Computed properties of GeMoSe3Te (Pm)

GeMoSe3Te was derived from SnMoSe3Te (Pm; itself made from MoSe2 by substitution) by replacing Sn by Ge.

VASP relaxed the cell in r2SCAN+rVV10, with PBE PAW potentials (Ge_d, Se, Mo_sv, Te), a 500 eV cutoff, Gaussian smearing of 0.1 eV. That geometry also served for the hybrid HSE06 (VASP).

Computing times, on virtual CPUs of a shared Intel Xeon server
Method | k-points | One run
r2SCAN+rVV10 (VASP) | 6×11×7 | not given
r2SCAN (VASP) | 6×11×7 | not given
HSE06 (VASP) | 6×10×6 | not given
PBEsol+DMFT (w2dynamics) | 10×6×6 | 11 min on 8 CPUs
One run is the wall time to compute the 6-atom cell from scratch, at fixed geometry with those k-points, plus any analysis of its bands, orbitals and charges, which differs between methods. HSE06 (VASP) takes its exact exchange from every second k-point along each axis. DMFT's k-points and times are for primitive cells, which can have fewer atoms, and one run covers its bands and all the iterations of its loop.

The cell's proportions changed by 23% as it relaxed. HSE06 tends to make a metal's bands too wide and its moments too large, so a GGA is often nearer to measurement. The density of states is a broadened average over interpolated bands, and can be 20% or more from the value at the Fermi level itself.

The crystal is monoclinic, Pm (No. 6), with a = 6.314 Å, b = 3.418 Å, c = 6.689 Å, β = 100.1°. Its sites are Se 1a (0.446, 0, 0.297), 1a (0.214, 0, 0.768), 1b (0.709, 1/2, 0.722); Mo 1a (0.623, 0, 0.967); Ge 1b (0.276, 1/2, 0.041); Te 1b (0.900, 1/2, 0.207).

Method | Formation energy (eV/atom) | Volume per atom (Å³) | Density of states at E_F (states/eV per atom)
r2SCAN+rVV10 | −0.180 | 23.69 | 0.45
HSE06 | n/a | n/a | 0.27

It has no band gap in r2SCAN+rVV10, and the states at the Fermi level are mainly Mo d and Se p. It has none in HSE06 either. Dynamical mean-field theory (PBEsol+DMFT in w2dynamics; U = 3.2 eV and J = 0.53 eV on Mo d; a static U of 3 eV on Se p and 2 eV on Te p) describes the paramagnet at 600 K. Such results depend on U and J, and some true Mott insulators stay metals. The paramagnet is a Fermi liquid. It has a mass enhancement of 1.1 and no large unscreened d moment.